Crystal record: TaW3S3Se5 (P3m1)

The starting structure is that of WSe2 (P6_3/mmc), with 3/8 of the Se replaced by S and 1/4 of the W replaced by Ta in one ordered arrangement.

Method
Structure relaxed by r2SCAN+D3(BJ) in the program VASP. Also run on that structure: the hybrid HSE06+D3(BJ) (VASP).

Computing times, on virtual CPUs of a shared Intel Xeon server
Method | k-points | One run
r2SCAN+D3(BJ) (VASP) | 12×12×2 | not given
r2SCAN+D3(BJ) (GPAW) | 12×12×2 | 5.1 min on 8 CPUs
r2SCAN+rVV10 (VASP) | 12×12×2 | not given
TASK (VASP) | 12×12×2 | not given
HSE06+D3(BJ) (VASP) | 12×12×2 | not given
One run is the wall time to compute the 12-atom cell from scratch, at fixed geometry with those k-points, plus any analysis of its bands, orbitals and charges, which differs between methods. HSE06+D3(BJ) (VASP) takes its exact exchange from every second k-point along each axis.

The formation energy's elemental references include the S8 molecule. HSE06+D3(BJ) tends to make a metal's bands too wide and its moments too large, so a GGA is often nearer to measurement. The density of states is a broadened average over interpolated bands, and can be 20% or more from the value at the Fermi level itself.

Structure
The crystal is trigonal (P3m1). Its primitive cell in extended XYZ format, in Å:
12
Lattice="3.2857 0 0 -1.6429 2.8455 0 0 0 25.524" pbc="T T T"
S 1.643 0.949 11.089
S 0 0 4.757
S 0 0 1.71
Se 1.643 0.949 7.899
Se 1.643 0.949 24.13
Se 0 0 17.547
Se 1.643 0.949 20.699
Se 0 0 14.208
Ta 0 0 22.413
W 0 0 9.58
W 1.643 0.949 3.234
W 1.643 0.949 15.878

Properties
Property | Method and value
Formation energy (eV/atom) | r2SCAN+D3(BJ) gives −0.795
Volume per atom (Å³) | r2SCAN+D3(BJ) gives 19.89
Density of states within 0.4 eV of E_F (states/eV per atom) | r2SCAN+D3(BJ) gives 0.19, HSE06+D3(BJ) gives 0.15

It has no band gap in r2SCAN+D3(BJ), and the states at the Fermi level are mainly Ta d and Se p. It has none in HSE06+D3(BJ) either. The tight-binding model GFN1-xTB disagrees on the volume per atom, giving 17.89 Å³.